AlIn4P2Sb3 (Cm)

This crystal was derived from In5As2Sb3 (Imm2; itself made from InSb by substitution) by replacing As by P, then replacing 20% of the In by Al in an ordered pattern.

Structure relaxed by r2SCAN in the program VASP. Also run on that structure: the hybrid HSE06 (VASP). Relaxed separately: PBEsol (VASP) and the machine-learned potential PET-OMat-S.

Computing times, on virtual CPUs of a shared Intel Xeon server
Method | k-points | One run
r2SCAN (VASP) | 6×6×6 | 4 min on 8 CPUs
PBEsol (VASP) | 6×6×6 | 4.4 min on 2 CPUs
rSCAN (VASP) | 6×6×6 | 6.4 min on 4 CPUs
SCAN+rVV10 (VASP) | 6×6×6 | 11 min on 4 CPUs
HSE06 (VASP) | 3×3×3 | 4.3 min on 16 CPUs
HSE12s (VASP) | 3×3×3 | 5.9 min on 16 CPUs
PET-OMat-S | n/a | under 1 s on 1 CPU
One run is the wall time to compute the 10-atom cell from scratch, at fixed geometry with those k-points, plus any analysis of its bands, orbitals and charges, which differs between methods.

Spin-orbit coupling is left out of the properties listed below, though the crystal holds Sb. The formation energy's elemental references include orthorhombic P.

The crystal is monoclinic (Cm). Its primitive cell in POSCAR format:
AlIn4P2Sb3
1.0
-4.3694 0 0
0 0.0047 -6.2014
2.1847 -11.0081 -3.0924
P Al In Sb
2 1 4 3
Direct
0.5961 0.6826 0.1922
0.4046 0.8429 0.8092
0.1 0.8725 0.2
0.6869 0.3307 0.3737
0.3083 0.7091 0.6166
0.9016 0.0726 0.8032
0.5028 0.5195 0.0055
0.1953 0.0425 0.3906
0.799 0.4422 0.598
0.0055 0.2353 0.011

Al has 2 P at 2.49 and 2 Sb at 2.67 Å.

Band gap (eV): r2SCAN gives 0.27, HSE06 gives 0.54, PBEsol gives 0.00
Formation energy (eV/atom): r2SCAN gives −0.276, PBEsol gives −0.117, PET-OMat-S gives −0.152
Volume per atom (Å³): r2SCAN gives 29.83, PBEsol gives 29.43, PET-OMat-S gives 30.75
Bulk modulus (GPa): PET-OMat-S gives 46

The r2SCAN gap is so narrow that the bands may be crossed or inverted.

At 0 K, PET-OMat-S finds no imaginary vibration in a supercell of 80 atoms. Its r2SCAN energy of mixing from In5P2Sb3 and Al5P2Sb3 in the Imm2 structure is +13 meV/atom.